Relaxed structures: Cd7S5Se2

In Cd7S5Se2, every Cd atom was replaced by Hg or Pb. Each began in the structure of Cd7S5Se2, and the atoms and the lattice relaxed within its symmetry.

Cd7S5Se2 (R3m), relaxed in r2SCAN:
{"group": "R3m", "cell": {"a": 4.206, "c": 72.198}, "sites": [["Cd", "3a", 0, 0, 0.1457], ["Cd", "3a", 0, 0, 0.2851], ["Cd", "3a", 0, 0, 0.4287], ["Cd", "3a", 0, 0, 0.572], ["Cd", "3a", 0, 0, 0.7115], ["Cd", "3a", 0, 0, 0.8588], ["Cd", "3a", 0, 0, 0.9983], ["S", "3a", 0, 0, 0.0336], ["S", "3a", 0, 0, 0.1809], ["S", "3a", 0, 0, 0.3204], ["S", "3a", 0, 0, 0.6073], ["S", "3a", 0, 0, 0.8941], ["Se", "3a", 0, 0, 0.4653], ["Se", "3a", 0, 0, 0.7483]]}

Hg7S5Se2 (R3m), relaxed in r2SCAN:
{"group": "R3m", "cell": {"a": 4.241, "c": 72.837}, "sites": [["Hg", "3a", 0, 0, 0.1458], ["Hg", "3a", 0, 0, 0.2851], ["Hg", "3a", 0, 0, 0.4288], ["Hg", "3a", 0, 0, 0.572], ["Hg", "3a", 0, 0, 0.7115], ["Hg", "3a", 0, 0, 0.8588], ["Hg", "3a", 0, 0, 0.9983], ["S", "3a", 0, 0, 0.0336], ["S", "3a", 0, 0, 0.1808], ["S", "3a", 0, 0, 0.3204], ["S", "3a", 0, 0, 0.6073], ["S", "3a", 0, 0, 0.8941], ["Se", "3a", 0, 0, 0.4652], ["Se", "3a", 0, 0, 0.7482]]}

Pb7S5Se2 (R3m), unstable to distortion according to a learned potential, relaxed in r2SCAN:
{"group": "R3m", "cell": {"a": 5.085, "c": 55.993}, "sites": [["Pb", "3a", 0, 0, 0.1381], ["Pb", "3a", 0, 0, 0.2789], ["Pb", "3a", 0, 0, 0.4214], ["Pb", "3a", 0, 0, 0.5656], ["Pb", "3a", 0, 0, 0.7054], ["Pb", "3a", 0, 0, 0.8523], ["Pb", "3a", 0, 0, 0.9921], ["S", "3a", 0, 0, 0.0402], ["S", "3a", 0, 0, 0.1866], ["S", "3a", 0, 0, 0.327], ["S", "3a", 0, 0, 0.6137], ["S", "3a", 0, 0, 0.9005], ["Se", "3a", 0, 0, 0.4723], ["Se", "3a", 0, 0, 0.756]]}

Hg7S5Se2 (R3m), held on the lattice of Cd7S5Se2, relaxed in PBEsol:
{"group": "R3m", "cell": {"a": 4.168, "c": 71.564}, "sites": [["Hg", "3a", 0, 0, 0.146], ["Hg", "3a", 0, 0, 0.2851], ["Hg", "3a", 0, 0, 0.4288], ["Hg", "3a", 0, 0, 0.572], ["Hg", "3a", 0, 0, 0.7113], ["Hg", "3a", 0, 0, 0.8589], ["Hg", "3a", 0, 0, 0.9982], ["S", "3a", 0, 0, 0.0336], ["S", "3a", 0, 0, 0.181], ["S", "3a", 0, 0, 0.3204], ["S", "3a", 0, 0, 0.6073], ["S", "3a", 0, 0, 0.8942], ["Se", "3a", 0, 0, 0.4652], ["Se", "3a", 0, 0, 0.7481]]}

Hg7S5Se2 (R3m), held on the lattice of Cd7S5Se2, relaxed in r2SCAN:
{"group": "R3m", "cell": {"a": 4.206, "c": 72.202}, "sites": [["Hg", "3a", 0, 0, 0.1459], ["Hg", "3a", 0, 0, 0.2851], ["Hg", "3a", 0, 0, 0.4288], ["Hg", "3a", 0, 0, 0.572], ["Hg", "3a", 0, 0, 0.7114], ["Hg", "3a", 0, 0, 0.8588], ["Hg", "3a", 0, 0, 0.9982], ["S", "3a", 0, 0, 0.0336], ["S", "3a", 0, 0, 0.1809], ["S", "3a", 0, 0, 0.3205], ["S", "3a", 0, 0, 0.6073], ["S", "3a", 0, 0, 0.8941], ["Se", "3a", 0, 0, 0.4652], ["Se", "3a", 0, 0, 0.7482]]}
